Relaxed structures: CaScCu2Ga2

Films of CaScCu2Ga2 with (11-20) faces were cut to different thicknesses. Each has the bulk's composition, and bare surfaces. The in-plane lattice was held at the bulk's, and all atoms relaxed.

CaScCu2Ga2 (P-3m1), relaxed in PBEsol:
{"group": "P-3m1", "cell": {"a": 4.282, "c": 6.801}, "sites": [["Ca", "1a", 0, 0, 0], ["Cu", "2d", "1/3", "2/3", 0.3046], ["Ga", "2d", "1/3", "2/3", 0.7029], ["Sc", "1b", 0, 0, 0.5]]}

CaScCu2Ga2 (P-3m1), relaxed in r2SCAN+D3(BJ)-ATM:
{"group": "P-3m1", "cell": {"a": 4.287, "c": 6.849}, "sites": [["Ca", "1a", 0, 0, 0], ["Cu", "2d", "1/3", "2/3", 0.3054], ["Ga", "2d", "1/3", "2/3", 0.7032], ["Sc", "1b", 0, 0, 0.5]]}

The (11-20) surface of CaScCu2Ga2 (P-3m1), 4.3 Å film, relaxed in r2SCAN:
12
Lattice="6.9079 0 0 0 7.4544 0 0 0 15.1411" pbc="T T F"
Ga 2.066 1.314 6.443
Ga 4.842 6.14 6.443
Sc 3.454 3.727 6.547
Cu 4.644 1.114 6.593
Cu 2.264 6.341 6.593
Ca 0 3.727 6.708
Ca 0 0 8.433
Cu 2.264 2.613 8.548
Cu 4.644 4.841 8.548
Sc 3.454 0 8.594
Ga 4.842 2.413 8.698
Ga 2.066 5.041 8.698

The (11-20) surface of CaScCu2Ga2 (P-3m1), 4.3 Å film, relaxed in PBEsol:
12
Lattice="6.8005 0 0 0 7.4163 0 0 0 15.1411" pbc="T T F"
Ga 2.026 1.288 6.417
Ga 4.775 6.129 6.417
Cu 4.627 1.144 6.603
Sc 3.4 3.708 6.586
Cu 2.173 6.272 6.603
Ca 0 3.708 6.682
Ca 0 0 8.459
Cu 2.173 2.564 8.538
Cu 4.627 4.852 8.538
Sc 3.4 0 8.555
Ga 4.775 2.421 8.724
Ga 2.026 4.996 8.724

The (11-20) surface of CaScCu2Ga2 (P-3m1), 4.3 Å film, relaxed in r2SCAN+D3(BJ)-ATM:
12
Lattice="6.8482 0 0 0 7.4259 0 0 0 15.1411" pbc="T T F"
Ga 2.039 1.303 6.435
Ga 4.809 6.123 6.435
Cu 4.622 1.12 6.595
Sc 3.424 3.713 6.552
Cu 2.226 6.306 6.595
Ca 0 3.713 6.686
Ca 0 0 8.455
Cu 2.226 2.593 8.546
Cu 4.622 4.833 8.546
Sc 3.424 0 8.589
Ga 4.809 2.41 8.706
Ga 2.039 5.016 8.706

The (11-20) surface of CaScCu2Ga2 (P-3m1), 6.4 Å film, relaxed in r2SCAN:
18
Lattice="6.9079 0 0 0 7.4544 0 0 0 17.2822" pbc="T T F"
Ga 2.118 1.269 6.397
Ga 4.79 6.186 6.397
Sc 3.454 3.727 6.5
Cu 4.704 1.143 6.626
Ca 0 3.727 6.601
Cu 2.204 6.311 6.626
Ca 0 0 8.641
Sc 3.454 0 8.641
Cu 2.159 2.49 8.641
Ga 4.871 2.535 8.641
Ga 2.037 4.919 8.641
Cu 4.749 4.965 8.641
Cu 4.704 1.143 10.656
Ca 0 3.727 10.681
Cu 2.204 6.311 10.656
Sc 3.454 3.727 10.783
Ga 2.118 1.269 10.885
Ga 4.79 6.186 10.885

The (11-20) surface of CaScCu2Ga2 (P-3m1), 6.4 Å film, relaxed in PBEsol:
18
Lattice="6.8005 0 0 0 7.4163 0 0 0 17.2822" pbc="T T F"
Ga 2.081 1.241 6.406
Ga 4.719 6.176 6.406
Sc 3.4 3.708 6.513
Cu 4.667 1.167 6.632
Ca 0 3.708 6.585
Cu 2.133 6.25 6.632
Ca 0 0 8.641
Sc 3.4 0 8.641
Cu 2.106 2.46 8.641
Ga 4.805 2.537 8.641
Ga 1.995 4.879 8.641
Cu 4.694 4.956 8.641
Cu 4.667 1.167 10.65
Cu 2.133 6.25 10.65
Ca 0 3.708 10.697
Sc 3.4 3.708 10.769
Ga 2.081 1.241 10.877
Ga 4.719 6.176 10.877

The (11-20) surface of CaScCu2Ga2 (P-3m1), 6.4 Å film, relaxed in r2SCAN+D3(BJ)-ATM:
18
Lattice="6.8482 0 0 0 7.4259 0 0 0 17.2822" pbc="T T F"
Ga 2.093 1.256 6.392
Ga 4.755 6.17 6.392
Sc 3.424 3.713 6.501
Cu 4.684 1.148 6.632
Ca 0 3.713 6.584
Cu 2.164 6.278 6.632
Ca 0 0 8.641
Sc 3.424 0 8.641
Cu 2.134 2.47 8.641
Ga 4.84 2.536 8.641
Ga 2.008 4.89 8.641
Cu 4.715 4.956 8.641
Cu 4.684 1.148 10.651
Ca 0 3.713 10.698
Cu 2.164 6.278 10.651
Sc 3.424 3.713 10.781
Ga 2.093 1.256 10.891
Ga 4.755 6.17 10.891

The (11-20) surface of CaScCu2Ga2 (P-3m1), 8.6 Å film, relaxed in r2SCAN:
24
Lattice="6.9079 0 0 0 7.4544 0 0 0 19.4233" pbc="T T F"
Ga 2.108 1.314 6.423
Ga 4.8 6.14 6.423
Ca 0 3.727 6.533
Sc 3.454 3.727 6.507
Cu 4.65 1.109 6.604
Cu 2.257 6.345 6.604
Ca 0 0 8.593
Ga 4.873 2.504 8.601
Ga 2.035 4.95 8.601
Sc 3.454 0 8.672
Cu 2.136 2.486 8.678
Cu 4.772 4.968 8.678
Cu 4.772 1.241 10.746
Cu 2.136 6.213 10.746
Ga 2.035 1.223 10.822
Ca 0 3.727 10.83
Sc 3.454 3.727 10.751
Ga 4.873 6.232 10.822
Cu 2.257 2.618 12.82
Cu 4.65 4.837 12.82
Ca 0 0 12.89
Sc 3.454 0 12.916
Ga 4.8 2.413 13.001
Ga 2.108 5.042 13.001

The (11-20) surface of CaScCu2Ga2 (P-3m1), 8.6 Å film, relaxed in PBEsol:
24
Lattice="6.8005 0 0 0 7.4163 0 0 0 19.4233" pbc="T T F"
Ga 2.068 1.283 6.435
Ga 4.732 6.133 6.435
Ca 0 3.708 6.542
Sc 3.4 3.708 6.531
Cu 4.621 1.137 6.615
Cu 2.179 6.279 6.615
Ca 0 0 8.598
Ga 4.806 2.499 8.623
Ga 1.994 4.917 8.623
Sc 3.4 0 8.665
Cu 2.083 2.469 8.675
Cu 4.717 4.948 8.675
Cu 4.717 1.239 10.748
Cu 2.083 6.177 10.748
Ga 1.994 1.209 10.8
Ca 0 3.708 10.825
Sc 3.4 3.708 10.758
Ga 4.806 6.207 10.8
Cu 2.179 2.571 12.808
Cu 4.621 4.845 12.808
Ca 0 0 12.881
Sc 3.4 0 12.892
Ga 4.732 2.425 12.988
Ga 2.068 4.991 12.988

The (11-20) surface of CaScCu2Ga2 (P-3m1), 8.6 Å film, relaxed in r2SCAN+D3(BJ)-ATM:
24
Lattice="6.8482 0 0 0 7.4259 0 0 0 19.4233" pbc="T T F"
Ga 2.081 1.303 6.424
Ga 4.767 6.123 6.424
Ca 0 3.713 6.526
Sc 3.424 3.713 6.514
Cu 4.631 1.114 6.611
Cu 2.217 6.312 6.611
Ca 0 0 8.602
Ga 4.84 2.501 8.607
Ga 2.008 4.925 8.607
Sc 3.424 0 8.671
Cu 2.107 2.472 8.68
Cu 4.742 4.954 8.68
Cu 4.742 1.241 10.743
Cu 2.107 6.184 10.743
Ga 2.008 1.212 10.816
Ca 0 3.713 10.821
Sc 3.424 3.713 10.753
Ga 4.84 6.214 10.816
Cu 2.217 2.599 12.813
Cu 4.631 4.827 12.813
Ca 0 0 12.897
Sc 3.424 0 12.91
Ga 4.767 2.41 12.999
Ga 2.081 5.016 12.999
